Relaxed structures: TiSnPt2Se8

In TiSnPt2Se8, one Se atom in 16 (site 4 of 4) was replaced by Cl or Sb. All runs used one cell of 24 atoms, in which the atoms and the lattice relaxed.

TiSnPt2Se8 (P-1), relaxed in optB88-vdW (CP2K):
{"group": "P-1", "cell": {"a": 3.781, "b": 6.655, "c": 11.844, "alpha": 106.13, "beta": 99.17, "gamma": 90.01}, "sites": [["Pt", "2i", 0.2496, 0.2487, 0.4993], ["Se", "2i", 0.0676, 0.7155, 0.1349], ["Se", "2i", 0.192, 0.5253, 0.3838], ["Se", "2i", 0.3089, 0.9777, 0.6177], ["Se", "2i", 0.4301, 0.7397, 0.8601], ["Sn", "1a", 0, 0, 0], ["Ti", "1e", 0.5, 0.5, 0]]}

Cl substituting for Se (site 4 of 4) in TiSnPt2Se8 (P-1), 1 in 16, relaxed in r2SCAN+rVV10 (our DFT code):
24
Lattice="-0.0003 7.4125 -0.0001 1.691 -3.7062 -6.2745 -11.8985 -1.8526 0.0118" pbc="T T T"
Se -5.658 -3.704 -6.08
Se -5.648 -0.002 -6.089
Pt -4.679 -1.852 -4.694
Se -9.018 0 -4.721
Pt -4.684 1.853 -4.696
Cl -9.11 -3.705 -4.648
Se -0.289 -0.017 -4.482
Se -0.286 3.724 -4.483
Se -3.719 0.005 -3.302
Se -3.711 3.703 -3.307
Ti -10.95 0 -3.102
Ti 0.833 5.557 -3.105
Se -6.494 -1.856 -2.945
Se -6.496 1.857 -2.945
Se -9.837 -1.854 -1.726
Se -9.839 1.855 -1.725
Se -1.241 5.559 -1.659
Pt -5.531 0.001 -1.552
Se -1.16 1.853 -1.598
Pt -5.519 3.706 -1.55
Se -4.553 1.85 -0.158
Se -4.557 5.564 -0.158
Sn -0.068 -0.061 -0.084
Sn -0.071 3.768 -0.082

Cl substituting for Se (site 4 of 4) in TiSnPt2Se8 (P-1), 1 in 16, relaxed in rVV10 (our DFT code):
24
Lattice="0.0013 7.6052 -0.0006 1.7271 -3.8018 -6.4698 -11.5132 -1.9032 0.1863" pbc="T T T"
Se -5.443 -3.8 -6.181
Se -5.435 -0.002 -6.191
Pt -4.46 -1.901 -4.759
Pt -4.467 1.9 -4.762
Se -8.594 -0.002 -4.641
Se -0.288 -0.021 -4.585
Se -0.284 3.824 -4.586
Cl -8.685 -3.804 -4.545
Se -3.496 0.006 -3.334
Se -3.492 3.796 -3.339
Ti -10.568 -0.002 -3.049
Ti -10.632 3.799 -3.013
Se -6.287 -1.9 -2.934
Se -6.29 1.899 -2.934
Se -1.166 1.902 -1.706
Se -1.228 5.704 -1.734
Se -9.43 -1.894 -1.649
Se -9.432 1.892 -1.648
Pt -5.318 0 -1.508
Pt -5.311 3.801 -1.508
Sn -0.078 -0.06 -0.087
Se -4.338 1.898 -0.079
Sn -0.08 3.863 -0.086
Se -4.344 5.706 -0.08

Cl substituting for Se (site 4 of 4) in TiSnPt2Se8 (P-1), 1 in 16, relaxed in optB88-vdW (CP2K):
24
Lattice="0.0014 7.571 -0.0003 1.7167 -3.7849 -6.4251 -11.7632 -1.8948 0.099" pbc="T T T"
Se -5.585 -3.783 -6.182
Se -5.576 -0.001 -6.192
Pt -4.596 -1.891 -4.768
Pt -4.602 1.893 -4.77
Se -8.849 -0.003 -4.704
Cl -8.923 -3.788 -4.576
Se -0.291 -0.023 -4.547
Se -0.287 3.81 -4.55
Se -3.621 3.781 -3.355
Se -3.626 0.005 -3.349
Ti -10.795 -0.007 -3.108
Ti -10.874 3.777 -3.081
Se -6.427 -1.892 -2.962
Se -6.429 1.893 -2.961
Se -9.675 -1.885 -1.713
Se -9.678 1.882 -1.712
Se -1.173 1.893 -1.709
Se -1.234 5.678 -1.732
Pt -5.452 0.001 -1.542
Pt -5.444 3.785 -1.543
Sn -0.092 -0.059 -0.099
Se -4.465 1.89 -0.12
Sn -0.095 3.844 -0.096
Se -4.47 5.681 -0.121

Sb substituting for Se (site 4 of 4) in TiSnPt2Se8 (P-1), 1 in 16, relaxed in r2SCAN+rVV10 (our DFT code):
24
Lattice="-0.0039 7.4045 -0.0014 1.7352 -3.7019 -6.3668 -11.6183 -1.8458 0.1639" pbc="T T T"
Se -5.52 -3.703 -6.108
Se -5.501 0.004 -6.134
Pt -4.556 -1.85 -4.72
Pt -4.558 1.854 -4.715
Se -0.256 -0.053 -4.552
Se -8.705 0.01 -4.575
Se -0.252 3.758 -4.558
Sb -8.411 -3.701 -4.435
Se -3.607 0 -3.308
Ti 0.835 1.855 -3.268
Se -3.593 3.708 -3.301
Se -6.347 -1.868 -2.952
Ti 0.754 5.555 -2.998
Se -6.349 1.87 -2.946
Se -9.523 -1.858 -1.729
Se -9.53 1.872 -1.722
Se -1.144 1.853 -1.651
Pt -5.426 0.001 -1.516
Pt -5.411 3.705 -1.522
Se -1.221 5.551 -1.445
Se -4.471 1.854 -0.102
Se -4.478 5.555 -0.094
Sn -11.553 -1.807 0.128
Sn -11.556 1.817 0.138

Sb substituting for Se (site 4 of 4) in TiSnPt2Se8 (P-1), 1 in 16, relaxed in rVV10 (our DFT code):
24
Lattice="-0.0071 7.5504 -0.0005 1.7698 -3.7765 -6.54 -11.5687 -1.877 0.2416" pbc="T T T"
Se -5.446 0.003 -6.26
Se -5.469 -3.774 -6.228
Pt -4.472 -1.885 -4.811
Pt -4.482 1.891 -4.804
Se -0.267 3.838 -4.656
Se -0.285 -0.058 -4.647
Se -8.63 0.013 -4.608
Sb -8.333 -3.765 -4.413
Se -3.523 0.004 -3.357
Ti 0.836 1.895 -3.368
Se -3.497 3.78 -3.353
Ti 0.726 5.658 -3.066
Se -6.293 -1.91 -2.993
Se -6.3 1.914 -2.981
Se -1.192 1.886 -1.762
Se -9.457 -1.896 -1.735
Se -9.471 1.919 -1.719
Pt -5.37 0.003 -1.505
Pt -5.341 3.779 -1.512
Se -1.28 5.665 -1.539
Se -4.39 1.891 -0.062
Se -4.404 5.669 -0.051
Sn 0.004 3.728 -0.041
Sn -11.537 -1.831 0.182

Sb substituting for Se (site 4 of 4) in TiSnPt2Se8 (P-1), 1 in 16, relaxed in optB88-vdW (CP2K):
24
Lattice="-0.0035 7.521 -0.0006 1.7569 -3.7608 -6.4936 -11.7982 -1.8755 0.158" pbc="T T T"
Se -5.577 0.002 -6.257
Se -5.59 -3.761 -6.235
Pt -4.602 -1.88 -4.815
Pt -4.607 1.882 -4.81
Se -0.297 -0.055 -4.615
Se -8.855 0.007 -4.641
Se -0.293 3.816 -4.617
Sb -8.551 -3.755 -4.469
Se -3.638 0 -3.373
Ti 0.832 1.882 -3.351
Se -3.622 3.764 -3.367
Ti 0.726 5.638 -3.052
Se -6.42 -1.895 -3.005
Se -6.424 1.897 -2.998
Se -9.687 -1.899 -1.806
Se -9.691 1.91 -1.801
Se -1.192 1.88 -1.75
Pt -5.481 0.001 -1.538
Pt -5.464 3.763 -1.545
Se -1.279 5.643 -1.532
Se -4.502 1.884 -0.099
Se -4.511 5.641 -0.091
Sn 0.009 3.715 -0.042
Sn -11.778 -1.829 0.11
